Relaxed structures: In8PSb7

One point defect at a time was put into In8PSb7: Sb vacancy (site 5 of 7); P interstitial. The perfect cell has 32 atoms. Its lattice was held, and the atoms relaxed.

In8PSb7 (P1), relaxed in PBEsol (VASP):
32
Lattice="-7.5473 2.2828 0.0146 0 9.1313 0 -4.7728 -2.2828 -15.4932" pbc="T T T"
In -4.792 2.282 -15.428
In -4.792 6.847 -15.428
Sb -9.571 0 -14.975
Sb -9.571 4.565 -14.975
In -8.886 2.282 -13.487
In -8.886 6.848 -13.487
Sb -6.13 2.283 -12.933
Sb -6.13 6.848 -12.933
In -5.503 -0.001 -11.386
In -5.503 4.564 -11.386
Sb -10.227 2.283 -11.03
Sb -10.227 6.849 -11.03
In -9.327 4.566 -9.643
In -9.327 9.131 -9.643
P -6.804 0 -9.166
P -6.804 4.566 -9.166
In -6.221 2.283 -7.96
In -6.221 6.848 -7.96
Sb -3.446 2.284 -7.379
Sb -3.446 6.85 -7.379
In -2.807 0.001 -5.87
In -2.807 4.566 -5.87
Sb -7.571 2.282 -5.457
Sb -7.571 6.848 -5.457
In -6.905 4.565 -3.938
In -6.905 9.13 -3.938
Sb -4.151 4.568 -3.415
Sb -4.151 9.133 -3.415
In -3.448 2.284 -1.936
In -3.448 6.85 -1.936
Sb -0.69 2.282 -1.455
Sb -0.69 6.848 -1.455

A neutral Sb vacancy (site 5 of 7) in In8PSb7 (P1), 32-atom cell, spin-polarized, relaxed in PBEsol (VASP):
31
Lattice="-7.5473 2.2828 0.0146 0 9.1313 0 -4.7728 -2.2828 -15.4932" pbc="T T T"
In -4.801 2.232 -15.408
In -4.801 6.833 -15.44
Sb -9.545 0.038 -15.075
Sb -9.567 4.478 -14.901
In -8.853 6.864 -13.556
In -8.887 2.17 -13.337
Sb -6.096 2.172 -12.865
Sb -6.1 6.786 -12.911
In -5.467 4.479 -11.356
In -5.444 -0.115 -11.286
Sb -10.164 6.767 -11.027
Sb -10.16 2.008 -10.778
In -9.291 4.444 -9.655
In -9.242 8.828 -9.249
P -6.763 4.462 -9.125
P -6.64 8.91 -8.996
In -6.179 2.161 -8.005
In -5.99 6.614 -7.64
Sb -3.43 2.578 -7.408
In -3.154 5.424 -6.732
In -2.681 0.59 -5.586
Sb -7.518 2.271 -5.461
Sb -7.953 6.852 -5.54
In -6.931 4.678 -3.98
In -7.05 9.026 -3.982
Sb -4.074 4.762 -3.863
Sb -4.27 9.153 -3.364
In -3.494 2.489 -2.148
In -3.507 6.779 -1.951
Sb -0.734 2.27 -1.494
Sb -0.732 6.816 -1.427

A neutral P interstitial in In8PSb7 (P1), 32-atom cell, relaxed in PBEsol (VASP):
33
Lattice="-7.5473 2.2828 0.0146 0 9.1313 0 -4.7728 -2.2828 -15.4932" pbc="T T T"
In -4.801 2.246 -15.338
Sb -9.551 -0.015 -14.937
Sb -9.575 4.499 -14.945
In -8.888 6.805 -13.528
In -8.847 2.245 -13.437
Sb -6.124 6.533 -13.174
Sb -6.109 2.156 -12.832
In -5.326 -0.357 -11.754
In -5.559 4.469 -11.323
Sb -10.287 6.738 -11.088
Sb -10.15 2.25 -10.945
P -7.263 1.498 -9.756
P -6.872 8.522 -9.726
In -9.506 8.972 -9.601
In -9.328 4.597 -9.544
P -6.8 4.773 -9.095
In -6.142 6.917 -7.86
In -6.278 2.644 -7.731
Sb -3.488 2.3 -7.316
Sb -3.39 6.858 -7.222
In -2.768 0.058 -5.792
In -2.774 4.53 -5.784
Sb -7.535 6.85 -5.418
Sb -7.562 2.34 -5.274
In -6.857 9.105 -3.92
In -6.856 4.627 -3.824
Sb -4.123 9.118 -3.352
Sb -4.108 4.549 -3.337
In -3.419 2.259 -1.884
In -3.424 6.834 -1.889
Sb -0.662 6.734 -1.486
Sb -0.672 2.271 -1.389
In -7.496 11.307 -0.078
